Relaxed structures: Ba6IrPt2

In Ba6IrPt2, one Ba atom in 24 was replaced by Ca, Y or La. All runs used one cell of 36 atoms, in which the atoms and the lattice relaxed.

Ba6IrPt2 (R-3), relaxed in r2SCAN:
{"group": "R-3", "cell": {"a": 7.861, "c": 22.423}, "sites": [["Ba", "18f", 0.0105, 0.6983, 0.9152], ["Ir", "3a", 0, 0, 0], ["Pt", "6c", 0, 0, 0.1753]]}

Ba6IrPt2 (R-3), relaxed in PBEsol:
{"group": "R-3", "cell": {"a": 7.686, "c": 21.853}, "sites": [["Ba", "18f", 0.0068, 0.3151, 0.9153], ["Ir", "3a", 0, 0, 0], ["Pt", "6c", 0, 0, 0.1737]]}

Ba6IrPt2 (R-3), relaxed in HSE06:
{"group": "R-3", "cell": {"a": 7.887, "c": 22.441}, "sites": [["Ba", "18f", 0.0104, 0.3112, 0.9154], ["Ir", "3a", 0, 0, 0], ["Pt", "6c", 0, 0, 0.1754]]}

Ba6IrPt2 (R-3), relaxed in HISS:
{"group": "R-3", "cell": {"a": 7.908, "c": 22.507}, "sites": [["Ba", "18f", 0.0107, 0.3106, 0.9154], ["Ir", "3a", 0, 0, 0], ["Pt", "6c", 0, 0, 0.1758]]}

Ca substituting for Ba in Ba6IrPt2 (R-3), 1 in 24, relaxed in r2SCAN:
36
Lattice="-7.8273 -4.524 7.4657 7.7859 -4.54 7.412 -0.0347 9.0568 7.4344" pbc="T T T"
Pt -0.006 -0.031 3.914
Ba 1.137 -2.467 5.501
Ba -2.603 0.25 5.632
Ba 1.458 2.182 5.558
Ir -0.023 -4.519 7.444
Ir 3.879 2.234 7.409
Ir -3.867 2.299 7.499
Ba -5.424 -4.478 9.347
Ba 2.386 -4.462 9.334
Ba 6.525 -2.49 9.311
Ba -1.285 -2.434 9.333
Ba 2.677 0.139 9.317
Ba 2.53 4.255 9.281
Ba -1.202 6.91 9.31
Ba -5.016 0.157 9.357
Ca -1.663 2.44 9.384
Pt -0.121 4.449 10.878
Pt -3.936 -2.281 10.996
Pt 3.885 -2.254 10.976
Pt -0.03 -4.513 11.346
Pt 3.835 2.242 11.342
Pt -3.866 2.275 11.317
Ba 1.148 2.447 12.934
Ba 5.347 4.451 12.946
Ba 1.11 -6.925 12.996
Ba -2.677 -4.335 13.004
Ba 1.495 -2.347 13.016
Ba -2.782 -0.133 12.977
Ba 5.035 -0.143 13.018
Ba -6.564 2.492 12.983
Ba -2.452 4.485 12.955
Ir -7.857 4.515 14.888
Ba -1.566 -2.214 16.787
Ba 2.611 -0.202 16.754
Ba -1.218 2.411 16.764
Pt -0.055 0.006 18.399

Ca substituting for Ba in Ba6IrPt2 (R-3), 1 in 24, relaxed in PBEsol:
36
Lattice="-7.6583 -4.4241 7.2709 7.6281 -4.4384 7.2302 -0.0275 8.8615 7.2499" pbc="T T T"
Pt -0.007 -0.029 3.775
Ba 1.144 -2.395 5.361
Ba 1.393 2.151 5.426
Ba -2.558 0.201 5.477
Ir -0.018 -4.424 7.271
Ir -3.796 2.243 7.305
Ba 2.502 4.211 9.049
Ba -5.267 -4.398 9.105
Ba 2.381 -4.38 9.093
Ba 6.401 -2.388 9.075
Ba -1.251 -2.336 9.097
Ba -4.95 0.128 9.117
Ba 2.599 0.123 9.082
Ca -1.586 2.367 9.137
Ba -1.203 6.748 9.072
Pt -0.1 4.36 10.639
Pt 3.812 -2.199 10.733
Pt -3.847 -2.23 10.762
Pt -0.017 -4.41 11.021
Pt -3.791 2.23 10.996
Pt 3.768 2.198 11.03
Ba -2.676 -0.105 12.648
Ba 1.137 2.363 12.622
Ba -2.422 4.408 12.638
Ba 5.21 4.379 12.635
Ba 1.138 -6.75 12.667
Ba -2.608 -4.286 12.678
Ba 1.436 -2.265 12.692
Ba 4.973 -0.118 12.693
Ba -6.417 2.392 12.66
Ir -3.85 -2.233 14.484
Ir -7.677 4.426 14.503
Ba 2.563 -0.148 16.332
Ba -1.216 2.34 16.346
Ba -1.485 -2.181 16.36
Pt -0.041 0.007 17.98

Ca substituting for Ba in Ba6IrPt2 (R-3), 1 in 24, relaxed in HSE06:
36
Lattice="-7.8567 -4.5419 7.4714 7.8186 -4.5566 7.4222 -0.0319 9.0902 7.4417" pbc="T T T"
Pt -0.005 -0.028 3.921
Ba 1.138 -2.476 5.519
Ba -2.621 0.255 5.636
Ba 1.476 2.194 5.565
Ir 3.893 2.245 7.42
Ir -0.021 -4.539 7.45
Ir -3.891 2.302 7.499
Ba 2.388 -4.482 9.339
Ba -1.283 -2.457 9.337
Ba 6.559 -2.504 9.319
Ba 2.699 0.147 9.323
Ba 2.556 4.271 9.293
Ba -1.196 6.944 9.319
Ba -5.452 -4.494 9.351
Ba -5.031 0.165 9.362
Ca -1.67 2.448 9.383
Pt -0.109 4.472 10.891
Pt -3.948 -2.289 11.004
Pt 3.901 -2.265 10.983
Pt -3.883 2.281 11.334
Pt -0.028 -4.532 11.36
Pt 3.856 2.25 11.355
Ba 1.115 -6.962 13.014
Ba -2.69 -4.343 13.02
Ba 1.509 -2.355 13.031
Ba 5.049 -0.154 13.034
Ba -2.796 -0.143 12.994
Ba -6.596 2.504 13.002
Ba 1.155 2.466 12.952
Ba -2.447 4.496 12.971
Ba 5.382 4.466 12.968
Ir -7.883 4.533 14.903
Ba -1.574 -2.223 16.798
Ba 2.63 -0.214 16.77
Ba -1.212 2.424 16.778
Pt -0.05 0.002 18.418

Ca substituting for Ba in Ba6IrPt2 (R-3), 1 in 24, relaxed in HISS:
36
Lattice="-7.8749 -4.549 7.4897 7.8421 -4.5678 7.4435 -0.0327 9.1168 7.4666" pbc="T T T"
Pt -0.005 -0.026 3.94
Ba 1.139 -2.484 5.533
Ba 1.487 2.198 5.583
Ba -2.628 0.264 5.653
Ir 3.904 2.254 7.444
Ir -0.018 -4.549 7.467
Ir -3.902 2.312 7.522
Ba 6.58 -2.515 9.345
Ba 2.567 4.281 9.321
Ba -1.194 6.969 9.35
Ba -5.469 -4.498 9.376
Ba 2.391 -4.487 9.365
Ba -1.282 -2.466 9.361
Ba -5.04 0.173 9.389
Ba 2.715 0.154 9.353
Ca -1.68 2.464 9.409
Pt -0.106 4.485 10.916
Pt -3.955 -2.289 11.025
Pt 3.915 -2.269 11.008
Pt -0.025 -4.54 11.4
Pt -3.893 2.293 11.371
Pt 3.869 2.261 11.398
Ba 1.118 -6.979 13.048
Ba -2.805 -0.14 13.029
Ba -6.613 2.524 13.041
Ba 1.161 2.481 12.995
Ba -2.447 4.508 13.009
Ba 5.403 4.479 13.009
Ba -2.694 -4.342 13.056
Ba 1.523 -2.362 13.07
Ba 5.061 -0.154 13.071
Ir -7.902 4.553 14.947
Ba -1.579 -2.219 16.845
Ba 2.638 -0.214 16.815
Ba -1.21 2.441 16.828
Pt -0.047 0.009 18.462

Y substituting for Ba in Ba6IrPt2 (R-3), 1 in 24, relaxed in r2SCAN:
36
Lattice="-7.824 -4.5256 7.4924 7.7384 -4.5517 7.3853 -0.0656 9.0558 7.4256" pbc="T T T"
Pt -0.014 -0.066 3.894
Ba 1.117 -2.498 5.476
Ba 1.426 2.162 5.555
Ba -2.55 0.251 5.661
Ir -0.046 -4.519 7.426
Ir 3.843 2.221 7.389
Ir -3.727 2.341 7.614
Ba 2.459 4.221 9.233
Ba 2.356 -4.457 9.331
Ba 6.474 -2.511 9.293
Ba -1.318 -2.419 9.332
Ba 2.62 0.127 9.313
Ba -1.27 6.901 9.272
Ba -5.432 -4.511 9.363
Ba -5.032 0.113 9.372
Y -1.767 2.444 9.418
Pt -0.254 4.379 10.798
Pt -3.967 -2.307 11.015
Pt 3.856 -2.255 11.002
Pt -0.061 -4.5 11.341
Pt 3.771 2.238 11.321
Pt -3.851 2.267 11.273
Ba 1.071 2.421 12.9
Ba 5.258 4.465 12.907
Ba 1.07 -6.917 13.003
Ba -2.704 -4.352 13.022
Ba 1.469 -2.36 12.994
Ba -2.8 -0.156 12.979
Ba 5.027 -0.121 13.007
Ba -6.585 2.507 12.998
Ba -2.508 4.497 12.966
Ir 7.665 4.479 14.787
Ba -1.614 -2.221 16.798
Ba 2.523 -0.16 16.752
Ba -1.28 2.416 16.754
Pt -0.123 0.017 18.408

Y substituting for Ba in Ba6IrPt2 (R-3), 1 in 24, relaxed in PBEsol:
36
Lattice="-7.6553 -4.4278 7.2911 7.5842 -4.4506 7.2017 -0.0555 8.8635 7.2371" pbc="T T T"
Pt -0.016 -0.06 3.748
Ba 1.12 -2.423 5.336
Ba 1.356 2.131 5.421
Ba -2.513 0.207 5.498
Ir -0.042 -4.426 7.254
Ir -3.667 2.28 7.412
Ba 6.355 -2.409 9.048
Ba 2.434 4.177 8.999
Ba -1.265 6.742 9.027
Ba -5.273 -4.428 9.114
Ba 2.354 -4.373 9.084
Ba -1.285 -2.323 9.092
Ba -4.961 0.084 9.121
Ba 2.542 0.114 9.068
Y -1.675 2.369 9.171
Pt -0.222 4.299 10.56
Pt 3.787 -2.198 10.742
Pt -3.877 -2.254 10.781
Pt -3.779 2.221 10.946
Pt -0.043 -4.4 11.011
Pt 3.708 2.194 11.004
Ba -2.693 -0.123 12.646
Ba 1.067 2.343 12.585
Ba -2.476 4.416 12.642
Ba 5.128 4.391 12.592
Ba 1.104 -6.742 12.667
Ba -2.629 -4.306 12.687
Ba 1.418 -2.277 12.668
Ba 4.962 -0.101 12.675
Ba -6.432 2.402 12.666
Ir -3.879 -2.249 14.473
Ba 2.485 -0.11 16.319
Ba -1.269 2.342 16.33
Ba -1.53 -2.188 16.363
Pt -0.102 0.014 17.985
Ir -0.126 -0.032 21.694

Y substituting for Ba in Ba6IrPt2 (R-3), 1 in 24, relaxed in HSE06:
36
Lattice="-7.8528 -4.5429 7.4939 7.7745 -4.5724 7.3927 -0.065 9.0933 7.4297" pbc="T T T"
Pt -0.012 -0.063 3.898
Ba 1.117 -2.51 5.49
Ba 1.447 2.171 5.557
Ba -2.562 0.259 5.667
Ir -0.042 -4.543 7.429
Ir 3.859 2.232 7.397
Ir -3.745 2.348 7.622
Ba 2.483 4.235 9.239
Ba 2.363 -4.479 9.332
Ba 6.511 -2.529 9.298
Ba -1.313 -2.444 9.331
Ba 2.649 0.134 9.315
Ba -1.267 6.94 9.278
Ba -5.459 -4.527 9.362
Ba -5.046 0.122 9.375
Y -1.791 2.463 9.414
Pt -0.253 4.394 10.796
Pt -3.977 -2.314 11.015
Pt 3.876 -2.269 11.009
Pt -0.054 -4.522 11.349
Pt 3.794 2.246 11.329
Pt -3.866 2.278 11.278
Ba 1.077 2.44 12.911
Ba 5.293 4.481 12.924
Ba 1.079 -6.955 13.015
Ba -2.713 -4.36 13.029
Ba 1.482 -2.369 12.998
Ba -2.813 -0.163 12.987
Ba 5.046 -0.132 13.019
Ba -6.622 2.524 13.011
Ba -2.505 4.508 12.975
Ir 7.702 4.501 14.801
Ba -1.619 -2.227 16.802
Ba 2.545 -0.169 16.765
Ba -1.274 2.43 16.761
Pt -0.118 0.016 18.421

Y substituting for Ba in Ba6IrPt2 (R-3), 1 in 24, relaxed in HISS:
36
Lattice="-7.8744 -4.5557 7.5158 7.7964 -4.5856 7.4148 -0.0651 9.1164 7.45" pbc="T T T"
Pt -0.011 -0.064 3.918
Ba 1.118 -2.521 5.507
Ba 1.459 2.176 5.572
Ba -2.567 0.264 5.685
Ir -0.04 -4.557 7.448
Ir 3.87 2.238 7.42
Ir -3.755 2.355 7.645
Ba 6.529 -2.542 9.327
Ba 2.665 0.134 9.342
Ba 2.491 4.239 9.264
Ba -1.265 6.962 9.304
Ba -5.479 -4.539 9.388
Ba 2.365 -4.492 9.359
Ba -1.314 -2.459 9.358
Ba -5.055 0.125 9.403
Y -1.807 2.475 9.437
Pt -0.255 4.401 10.815
Pt -3.987 -2.321 11.038
Pt 3.887 -2.279 11.036
Pt -3.876 2.283 11.318
Pt -0.054 -4.537 11.389
Pt 3.806 2.251 11.369
Ba 1.08 2.448 12.947
Ba 1.489 -2.379 13.036
Ba -2.825 -0.169 13.025
Ba -6.642 2.535 13.049
Ba -2.505 4.516 13.012
Ba 5.312 4.49 12.962
Ba 1.078 -6.978 13.056
Ba -2.722 -4.368 13.066
Ba 5.056 -0.136 13.057
Ir 7.723 4.512 14.845
Ba -1.627 -2.232 16.849
Ba 2.551 -0.176 16.815
Ba -1.273 2.437 16.807
Pt -0.119 0.015 18.467

La substituting for Ba in Ba6IrPt2 (R-3), 1 in 24, relaxed in r2SCAN:
36
Lattice="-7.8484 -4.541 7.5153 7.7713 -4.5623 7.4203 -0.0572 9.0644 7.4438" pbc="T T T"
Pt -0.014 -0.061 3.893
Ba 1.103 -2.487 5.512
Ba -2.58 0.218 5.604
Ba 1.444 2.157 5.569
Ir -3.664 2.315 7.693
Ba 6.499 -2.522 9.326
Ba 2.667 0.125 9.341
Ba 2.517 4.249 9.286
Ba -1.247 6.914 9.297
Ba -5.448 -4.516 9.397
Ba 2.358 -4.47 9.356
Ba -1.323 -2.457 9.36
Ba -5.091 0.07 9.413
La -1.73 2.4 9.386
Pt -0.219 4.394 10.861
Pt 3.869 -2.272 11.029
Pt -3.975 -2.307 11.051
Pt -3.909 2.255 11.314
Pt -0.052 -4.517 11.388
Pt 3.808 2.244 11.358
Ba 1.482 -2.372 13.018
Ba -2.818 -0.167 13.04
Ba 5.042 -0.125 13.004
Ba 1.111 2.422 12.962
Ba -6.601 2.497 13.045
Ba -2.511 4.472 13.027
Ba 5.298 4.463 12.965
Ba 1.071 -6.938 13.057
Ba -2.704 -4.356 13.066
Ir 7.708 4.492 14.848
Ir -3.989 -2.304 14.931
Ir -0.103 4.52 14.896
Ba -1.608 -2.221 16.847
Ba 2.513 -0.163 16.835
Ba -1.261 2.408 16.817
Pt -0.116 0.005 18.483

La substituting for Ba in Ba6IrPt2 (R-3), 1 in 24, relaxed in PBEsol:
36
Lattice="-7.6708 -4.4397 7.3083 7.6183 -4.4576 7.2416 -0.042 8.8776 7.2628" pbc="T T T"
Pt -0.012 -0.054 3.753
Ba 1.115 -2.415 5.364
Ba 1.381 2.127 5.439
Ba -2.537 0.183 5.457
Ir -0.037 -4.444 7.271
Ir -3.607 2.261 7.493
Ba -5.281 -4.428 9.141
Ba 2.356 -4.379 9.112
Ba -1.28 -2.356 9.119
Ba 6.382 -2.415 9.09
Ba 2.593 0.122 9.114
Ba 2.496 4.21 9.056
Ba -1.24 6.761 9.061
Ba -5.004 0.053 9.159
La -1.622 2.337 9.15
Pt -0.182 4.314 10.624
Pt -3.875 -2.254 10.808
Pt 3.804 -2.211 10.772
Pt -3.811 2.217 10.98
Pt -0.031 -4.41 11.064
Pt 3.751 2.209 11.053
Ba 1.11 -6.76 12.717
Ba -2.626 -4.303 12.733
Ba 1.441 -2.287 12.702
Ba -2.701 -0.133 12.7
Ba 4.98 -0.104 12.688
Ba 1.114 2.349 12.653
Ba -6.439 2.407 12.708
Ba -2.469 4.4 12.703
Ba 5.174 4.397 12.66
Ir -3.876 -2.243 14.534
Ba -1.512 -2.179 16.413
Ba 2.491 -0.105 16.401
Ba -1.241 2.35 16.399
Pt -0.083 0.014 18.054
Ir -0.094 -0.026 21.793

La substituting for Ba in Ba6IrPt2 (R-3), 1 in 24, relaxed in HSE06:
36
Lattice="-7.8723 -4.5563 7.515 7.8009 -4.5788 7.4255 -0.0554 9.1029 7.4504" pbc="T T T"
Pt -0.013 -0.056 3.897
Ba 1.104 -2.498 5.521
Ba -2.591 0.226 5.612
Ba 1.462 2.168 5.574
Ir -3.683 2.328 7.694
Ba 6.528 -2.536 9.328
Ba 2.684 0.137 9.346
Ba 2.533 4.263 9.291
Ba -1.244 6.954 9.304
Ba -5.472 -4.53 9.393
Ba 2.362 -4.486 9.356
Ba -1.318 -2.475 9.359
Ba -5.101 0.083 9.415
La -1.742 2.407 9.385
Pt -0.216 4.421 10.867
Pt 3.886 -2.279 11.035
Pt -3.985 -2.314 11.051
Pt -3.917 2.266 11.319
Pt -0.048 -4.533 11.395
Pt 3.826 2.255 11.368
Ba 1.492 -2.373 13.021
Ba -2.827 -0.174 13.045
Ba 5.062 -0.13 13.018
Ba 1.114 2.446 12.973
Ba -2.506 4.488 13.036
Ba 5.329 4.484 12.977
Ba 1.079 -6.971 13.064
Ba -2.715 -4.364 13.072
Ba -6.628 2.518 13.054
Ir -3.998 -2.31 14.939
Ir -0.098 4.541 14.905
Ir 7.74 4.515 14.861
Ba 2.538 -0.164 16.845
Ba -1.255 2.428 16.823
Ba -1.613 -2.223 16.852
Pt -0.108 0.01 18.491

La substituting for Ba in Ba6IrPt2 (R-3), 1 in 24, relaxed in HISS:
36
Lattice="-7.895 -4.5698 7.5406 7.8178 -4.5917 7.4453 -0.0578 9.1274 7.472" pbc="T T T"
Pt -0.013 -0.056 3.916
Ba 1.102 -2.509 5.539
Ba -2.597 0.228 5.628
Ba 1.47 2.172 5.589
Ir 3.881 2.252 7.446
Ir -3.683 2.334 7.722
Ba 2.535 4.269 9.317
Ba -1.245 6.976 9.331
Ba -5.494 -4.541 9.423
Ba 2.36 -4.499 9.384
Ba -1.324 -2.49 9.386
Ba 6.54 -2.548 9.354
Ba -5.116 0.085 9.45
Ba 2.693 0.139 9.371
La -1.762 2.412 9.402
Pt -0.219 4.436 10.892
Pt -3.998 -2.321 11.077
Pt 3.891 -2.287 11.062
Pt -0.052 -4.548 11.436
Pt -3.937 2.27 11.368
Pt 3.832 2.261 11.407
Ba 1.111 2.457 13.009
Ba 5.343 4.494 13.014
Ba 1.072 -6.994 13.106
Ba -2.726 -4.37 13.113
Ba 1.493 -2.382 13.056
Ba -2.844 -0.178 13.087
Ba 5.069 -0.132 13.053
Ba -6.651 2.529 13.098
Ba -2.51 4.497 13.073
Ir 7.754 4.528 14.903
Ir -0.103 4.551 14.948
Ba -1.628 -2.227 16.903
Ba 2.539 -0.171 16.9
Ba -1.26 2.436 16.871
Pt -0.116 0.01 18.539
